Relaxed structures: Sn3GeSi2N8

Shear strain was applied to Sn3GeSi2N8 between [001] and [010]. The strain is the decrease of the right angle between them, in hundredths of a radian. Indices refer to the conventional cell of the ordered crystal (Imm2). On the cubic axes of the simpler crystal in which Si and Sn aren't told apart, [001] is of the type <100> and [010] is of the type <110>. Only the atoms relaxed in the strained cells.

Sn3GeSi2N8 (Imm2), +1.12% shear strain between [001] and [010], relaxed in PBEsol (VASP):
{"group": "Cm", "cell": {"a": 10.386, "b": 5.978, "c": 6.067, "beta": 125.1}, "sites": [["Ge", "2a", 0.0092, 0, 0.0098], ["N", "2a", 0.3751, 0, 0.5853], ["N", "2a", 0.376, 0, 0.1656], ["N", "2a", 0.3783, 0.5, 0.6011], ["N", "2a", 0.3785, 0.5, 0.1554], ["N", "4b", 0.0952, 0.2616, 0.5952], ["N", "4b", 0.1469, 0.2505, 0.1464], ["Si", "4b", 0.376, 0.2449, 0.3761], ["Sn", "2a", 0.1257, 0.5, 0.8756], ["Sn", "2a", 0.1262, 0.5, 0.3759], ["Sn", "2a", 0.2448, 0, 0.7462]]}

Sn3GeSi2N8 (Imm2), +2.25% shear strain between [001] and [010], relaxed in PBEsol (VASP):
{"group": "Cm", "cell": {"a": 10.331, "b": 5.978, "c": 6.068, "beta": 124.67}, "sites": [["Ge", "2a", 0.0093, 0, 0.0104], ["N", "2a", 0.3747, 0, 0.5846], ["N", "2a", 0.3765, 0, 0.1659], ["N", "2a", 0.3781, 0.5, 0.6006], ["N", "2a", 0.3786, 0.5, 0.1555], ["N", "4b", 0.0953, 0.2616, 0.5951], ["N", "4b", 0.1468, 0.2505, 0.1458], ["Si", "4b", 0.376, 0.2449, 0.3762], ["Sn", "2a", 0.1254, 0.5, 0.8752], ["Sn", "2a", 0.1265, 0.5, 0.3759], ["Sn", "2a", 0.2448, 0, 0.7477]]}

Sn3GeSi2N8 (Imm2), +3.38% shear strain between [001] and [010], relaxed in PBEsol (VASP):
{"group": "Cm", "cell": {"a": 10.275, "b": 5.978, "c": 6.068, "beta": 124.24}, "sites": [["Ge", "2a", 0.4906, 0.5, 0.9889], ["N", "2a", 0.1214, 0, 0.8443], ["N", "2a", 0.1221, 0, 0.4], ["N", "2a", 0.1231, 0.5, 0.8337], ["N", "2a", 0.1258, 0.5, 0.4161], ["N", "4b", 0.3532, 0.2495, 0.8548], ["N", "4b", 0.4047, 0.2384, 0.4048], ["Si", "4b", 0.1239, 0.255, 0.6237], ["Sn", "2a", 0.2552, 0.5, 0.2509], ["Sn", "2a", 0.3733, 0, 0.6241], ["Sn", "2a", 0.3749, 0, 0.1253]]}
